Computed properties of Nb3Mo2Cu2 (R3m)

The starting structure is that of Mo (Fm-3m), with 3/7 of the Mo replaced by Nb and 2/7 of the Mo replaced by Cu in one ordered arrangement.

VASP relaxed the cell in r2SCAN, with PBE PAW potentials (Cu, Nb_sv, Mo_sv), a 500 eV cutoff, Gaussian smearing of 0.1 eV. A copy was also relaxed with PBEsol (VASP) and the machine-learned potential PET-OMAD-S.

Computing times, on virtual CPUs of a shared Intel Xeon server
Method | k-points | One run
r2SCAN (VASP) | 16×16×16 | 17 min on 16 CPUs
PBEsol (VASP) | 16×16×16 | 3.8 min on 16 CPUs
mBEEF (VASP) | 16×16×16 | 23 min on 16 CPUs
PET-OMAD-S | n/a | under 1 s on 1 CPU
One run is the wall time to compute the 7-atom cell from scratch, at fixed geometry with those k-points, plus any analysis of its bands, orbitals and charges, which differs between methods.

A machine-learned potential finds that this structure, once disturbed, distorts and gains at least 272 meV per atom. The density of states is a broadened average over interpolated bands, and can be 20% or more from the value at the Fermi level itself. The k-mesh alone can make changes of about 3% in the density of states, so its trend here is hardly resolved. A review of the runs doubts the density of states, as the average over energy may be far from the value at the Fermi level itself, and can even change the other way.

The crystal is trigonal (R3m). Its primitive cell in JSON:
{"lattice_angstrom": [[-2.7806, 0.0, 0.0], [1.3903, -2.4081, 0.0], [1.3903, 0.8027, 16.6797]], "species": ["Cu", "Cu", "Nb", "Nb", "Nb", "Mo", "Mo"], "fractional": [[0.9899, 0.9949, 0.9848], [0.5791, 0.2895, 0.8686], [0.155, 0.5775, 0.7325], [0.8533, 0.4267, 0.28], [0.4137, 0.7069, 0.1206], [0.7199, 0.86, 0.5799], [0.289, 0.1445, 0.4335]]}

Property | Method and value
Formation energy (eV/atom) | r2SCAN gives 0.344, PBEsol gives 0.326, PET-OMAD-S gives 0.318
Volume per atom (Å³) | r2SCAN gives 15.95, PBEsol gives 15.57, PET-OMAD-S gives 15.57
Density of states at E_F (states/eV per atom) | r2SCAN gives 1.04, PBEsol gives 1.13

It has no band gap in r2SCAN, and the states at the Fermi level are mainly Nb d and Mo d.

At 0 K, PET-OMAD-S finds it unstable, with imaginary vibration at the zone centre (down to 62i cm⁻¹). In r2SCAN it is unstable against its elements.